Relaxed structures: Cu2GeTe3

The outermost plane of Te on both faces of a (010) film of Cu2GeTe3 was replaced by S or Se. The film has 12 atoms in its cell. They relaxed, at the in-plane lattice that an earlier step gave it.

A (010) film of Cu2GeTe3, about 13 Å thick, relaxed in PBEsol:
12
Lattice="4.2691 0 0 0 5.8618 0 0 0 23.6486" pbc="T T F"
Te 2.135 1.408 6.426
Cu 0 0.335 7.103
Ge 2.135 2.684 8.663
Te 0 4.326 8.72
Cu 0 5.775 10.797
Te 2.135 1.259 10.876
Te 0 4.19 12.773
Cu 2.135 2.844 12.851
Te 2.135 1.395 14.929
Ge 0 5.615 14.985
Cu 2.135 3.266 16.545
Te 0 4.339 17.223

A (010) film of Cu2GeTe3, about 13 Å thick, with S for the outermost Te, relaxed in PBEsol:
12
Lattice="4.2691 0 0 0 5.8618 0 0 0 23.7975" pbc="T T F"
S 2.135 1.313 7.079
Cu 0 0.654 7.403
Te 0 4.288 8.649
Ge 2.135 2.658 8.868
Cu 0 5.689 10.769
Te 2.135 1.185 11.038
Te 0 4.116 12.76
Cu 2.135 2.758 13.029
Ge 0 5.589 14.93
Te 2.135 1.357 15.149
Cu 2.135 3.585 16.395
S 0 4.244 16.718

A (010) film of Cu2GeTe3, about 13 Å thick, with Se for the outermost Te, relaxed in PBEsol:
12
Lattice="4.2691 0 0 0 5.8618 0 0 0 23.7975" pbc="T T F"
Se 2.135 1.364 6.854
Cu 0 0.539 7.327
Te 0 4.299 8.698
Ge 2.135 2.671 8.835
Cu 0 5.711 10.803
Te 2.135 1.203 11.009
Te 0 4.134 12.788
Cu 2.135 2.78 12.994
Ge 0 5.602 14.963
Te 2.135 1.368 15.1
Cu 2.135 3.47 16.471
Se 0 4.295 16.943
